Relaxed structures from a DFT study of ZnO (P63mc) with Mo on 2.78% of the Zn sites (1.2×10²¹ cm⁻³); periodic array of neutral dopants, at the undoped r2SCAN lattice

They can include metastable forms, forms that only their symmetry keeps from distorting, and reference structures, such as a clean host or a free molecule. Many lattices were held, and may come from another functional.

A doped cell (1 Mo, 36 O and 35 Zn atoms), relaxed in r2SCAN on the undoped crystal's lattice:
72
Lattice="9.7064 0 0 4.8532 8.406 0 0 0 10.4233" pbc="T T T"
Zn 6.418 1.916 0.039
Zn 9.76 1.916 0.039
Zn 4.868 4.6 0.039
Zn 11.31 4.6 0.039
Zn 6.539 7.494 0.039
Zn 9.639 7.494 0.039
O 12.942 7.472 1.761
O 3.235 1.868 1.951
O 6.476 1.862 1.991
O 9.701 1.862 1.991
O 4.851 4.678 1.991
O 8.089 4.67 1.965
O 11.326 4.678 1.991
O 6.463 7.47 1.991
O 9.714 7.47 1.991
Zn 1.63 0.941 2.614
Zn 4.841 0.941 2.614
Zn 8.089 0.911 2.604
Zn 3.235 3.722 2.614
Zn 6.48 3.741 2.617
Zn 9.697 3.741 2.617
Zn 4.834 6.549 2.604
Zn 8.089 6.527 2.617
Zn 11.344 6.549 2.604
O 1.624 0.937 4.581
O 4.847 0.937 4.581
O 8.089 0.899 4.587
O 3.235 3.729 4.581
O 6.474 3.738 4.584
O 9.703 3.738 4.584
O 8.089 6.534 4.584
O 4.823 6.556 4.587
O 11.355 6.556 4.587
Zn 3.235 1.868 5.22
Zn 6.466 1.868 5.182
Zn 9.711 1.868 5.182
Zn 4.85 4.666 5.182
Zn 8.089 4.67 5.21
Zn 11.327 4.666 5.182
Zn 6.473 7.476 5.182
Zn 9.704 7.476 5.182
Zn 12.942 7.472 5.302
O 3.235 1.868 7.197
O 6.456 1.874 7.169
O 9.722 1.874 7.169
O 4.851 4.654 7.169
O 8.089 4.67 7.188
O 11.327 4.654 7.169
O 6.484 7.482 7.169
O 9.694 7.482 7.169
O 12.942 7.472 7.388
Zn 8.089 1.018 7.737
Zn 4.926 6.496 7.737
Zn 11.251 6.496 7.737
Zn 1.622 0.936 7.803
Zn 4.849 0.936 7.803
Zn 3.235 3.732 7.803
Zn 6.473 3.737 7.793
Zn 9.705 3.737 7.793
Zn 8.089 6.536 7.793
O 1.604 0.926 9.788
O 4.867 0.926 9.788
O 8.089 0.994 9.79
O 6.476 3.739 9.776
O 9.702 3.739 9.776
O 3.235 3.751 9.788
O 4.905 6.508 9.79
O 8.089 6.533 9.776
O 11.272 6.508 9.79
Mo 12.942 7.472 10.111
Zn 3.235 1.868 10.403
Zn 8.089 4.67 10.42

A doped cell (1 Mo, 36 O and 35 Zn atoms, net moment 2.1 μB), relaxed in r2SCAN on the undoped crystal's lattice:
72
Lattice="9.7064 0 0 4.8532 8.406 0 0 0 10.4233" pbc="T T T"
Zn 6.407 1.923 0.041
Zn 9.773 1.924 0.042
Zn 4.87 4.582 0.042
Zn 11.309 4.583 0.041
Zn 8.089 4.67 0.003
Zn 6.555 7.501 0.041
Zn 9.626 7.5 0.042
O 12.941 7.472 1.721
O 3.235 1.869 1.947
O 6.48 1.86 1.989
O 9.697 1.86 1.989
O 4.85 4.681 1.99
O 8.089 4.671 1.968
O 11.327 4.681 1.989
O 6.459 7.47 1.988
O 9.717 7.47 1.99
Zn 1.63 0.942 2.613
Zn 4.84 0.942 2.612
Zn 8.088 0.921 2.62
Zn 3.235 3.722 2.614
Zn 6.481 3.741 2.618
Zn 9.697 3.742 2.618
Zn 4.842 6.544 2.617
Zn 8.088 6.528 2.618
Zn 11.333 6.544 2.619
O 1.624 0.938 4.577
O 4.846 0.938 4.577
O 8.089 0.894 4.596
O 3.235 3.729 4.578
O 6.474 3.737 4.582
O 9.704 3.738 4.582
O 8.088 6.537 4.583
O 4.819 6.558 4.594
O 11.358 6.558 4.595
Zn 3.235 1.868 5.214
Zn 6.462 1.869 5.182
Zn 9.715 1.869 5.182
Zn 4.85 4.663 5.181
Zn 8.089 4.671 5.205
Zn 11.328 4.663 5.183
Zn 6.475 7.48 5.182
Zn 9.702 7.48 5.182
Zn 12.942 7.472 5.316
O 3.235 1.867 7.191
O 6.453 1.875 7.171
O 9.724 1.876 7.17
O 4.85 4.65 7.169
O 8.088 4.67 7.182
O 11.327 4.651 7.171
O 6.486 7.484 7.17
O 9.691 7.484 7.17
O 12.942 7.471 7.462
Zn 8.089 1.029 7.714
Zn 4.936 6.489 7.715
Zn 11.242 6.49 7.715
Zn 1.624 0.938 7.8
Zn 4.846 0.938 7.801
Zn 3.236 3.727 7.8
Zn 6.476 3.738 7.79
Zn 9.701 3.739 7.79
Zn 8.089 6.532 7.789
O 1.603 0.925 9.786
O 4.869 0.925 9.787
O 8.09 0.962 9.803
O 6.48 3.739 9.773
O 9.699 3.74 9.773
O 3.236 3.753 9.786
O 4.88 6.522 9.804
O 8.091 6.529 9.773
O 11.3 6.523 9.804
Mo 12.944 7.471 10.122
Zn 3.236 1.867 10.401
